Computed properties of Rh3Au (Pm-3m)

Rh3Au was derived from Pt (Fm-3m) by replacing 25% of the Pt by Au in an ordered pattern, then replacing Pt by Rh.

How was it computed?
VASP relaxed the cell in PBEsol, with PBE PAW potentials (Rh_pv, Au), a 450 eV cutoff, Gaussian smearing of 0.1 eV. A copy was also relaxed with the machine-learned potential MACE-MPA-0 and r2SCAN (VASP).

Computing times, on virtual CPUs of a shared Intel Xeon server
Method | k-points | One run
PBEsol (VASP) | 10×10×10 | 36 s on 1 CPU
r2SCAN (VASP) | 10×10×10 | 61 s on 1 CPU
MACE-MPA-0 | n/a | under 1 s on 1 CPU
One run is the wall time to compute the 4-atom cell from scratch, at fixed geometry with those k-points, plus any analysis of its bands, orbitals and charges, which differs between methods.

The density of states is a broadened average over interpolated bands, and can be 20% or more from the value at the Fermi level itself.

Where are the atoms?
data_Rh3Au
_symmetry_space_group_name_H-M 'Pm-3m'
_symmetry_Int_Tables_number 221
_cell_length_a 3.856
_cell_length_b 3.856
_cell_length_c 3.856
_cell_angle_alpha 90
_cell_angle_beta 90
_cell_angle_gamma 90
loop_
_atom_site_label
_atom_site_fract_x
_atom_site_fract_y
_atom_site_fract_z
Au1 0 0 0
Rh1 0 0.5 0.5

What does the calculation predict?
Property | Method and value
Formation energy (eV/atom) | PBEsol gives 0.196, MACE-MPA-0 gives 0.181, r2SCAN gives 0.203
Volume per atom (Å³) | PBEsol gives 14.34, MACE-MPA-0 gives 15.00, r2SCAN gives 14.68
Bulk modulus (GPa) | PBEsol gives 257, MACE-MPA-0 gives 206, r2SCAN gives 241
Density of states at E_F (states/eV per atom) | PBEsol gives 2.00, r2SCAN gives 1.98
Shear modulus (GPa) | PBEsol gives 98, MACE-MPA-0 gives 90, r2SCAN gives 87
Debye temperature from elasticity (K) | PBEsol gives 356, MACE-MPA-0 gives 342, r2SCAN gives 337

It has no band gap in PBEsol, and the states at the Fermi level are mainly Rh d.

What is known of its stability?
At 0 K, PBEsol finds no imaginary vibration at the zone centre. In PBEsol it is unstable against its elements.